Computed properties of Al2SeS (Cmmm)

This crystal was built from InS (I4/mmm) by replacing In by Al, then making a 1 + 1 superlattice of S and Se (110) planes.

HSE06: hybrid DFT (VASP), gave the structure
r2SCAN: meta-GGA DFT (VASP), relaxed for itself
RPA@r2SCAN: random-phase approximation (VASP), at the HSE06 geometry

Computing times, on virtual CPUs of a shared Intel Xeon server
Method | k-points | One run
HSE06 (VASP) | 3×3×3 | not given
r2SCAN (VASP) | 5×5×5 | not given
rSCAN (GPAW) | 5×5×5 | 92 s on 2 CPUs
TASK (VASP) | 5×5×5 | not given
PBE0 (PySCF) | 3×3×3 | not given
RPA@r2SCAN (VASP) | n/a | not given
One run is the wall time to compute the 8-atom cell from scratch, at fixed geometry with those k-points, plus any analysis of its bands, orbitals and charges, which differs between methods. Semilocal runs correct the energies, forces and stresses of HSE06 (VASP) for a coarse k-mesh, and a single run's time leaves them out. The RPA's time for a cell covers about twenty starts of its program, on the primitive cell and several k-meshes, which count as one run.

A machine-learned potential finds that this structure, once disturbed, distorts and gains at least 34 meV per atom. The formation energy's elemental references include the S8 molecule. The RPA's numerical error is about 5 meV per atom in a crystal with a clear gap and 15 in one without, or at times three times that, so it doesn't resolve smaller differences. The HSE06 k-mesh is coarse, which can put its gap about 0.05 eV off.

The crystal is orthorhombic (Cmmm). Its primitive cell in extended XYZ format, in Å:
8
Lattice="-5.297 0 0 0 0 -5.2972 2.6485 -5.3057 0" pbc="T T T"
Se -2.649 -1.591 0
Se 0 -3.715 0
S 0 -1.648 -2.649
S -2.649 -3.658 -2.649
Al -2.649 -4.031 0
Al 0 -3.994 -2.649
Al 0 -1.275 0
Al -2.649 -1.312 -2.649

Band gap (eV): HSE06 gives 1.02, r2SCAN gives 0.68
Formation energy (eV/atom): HSE06 gives −0.699, r2SCAN gives −0.700, RPA@r2SCAN gives −0.864
Volume per atom (Å³): HSE06 gives 18.61, r2SCAN gives 18.77
Harmonic-mean electron mass (m_e): r2SCAN gives 0.461

In HSE06 the gap is indirect. PBE0 typically makes a semiconductor's gap 0.5 eV too wide. The hybrid PBE0 in the program PySCF disagrees on the band gap, giving 1.70 eV. TASK in the program VASP disagrees on the band gap, giving 1.46 eV.

At 0 K, PBEsol in the program VASP finds it unstable, with imaginary vibration at the zone centre (down to 145i cm⁻¹).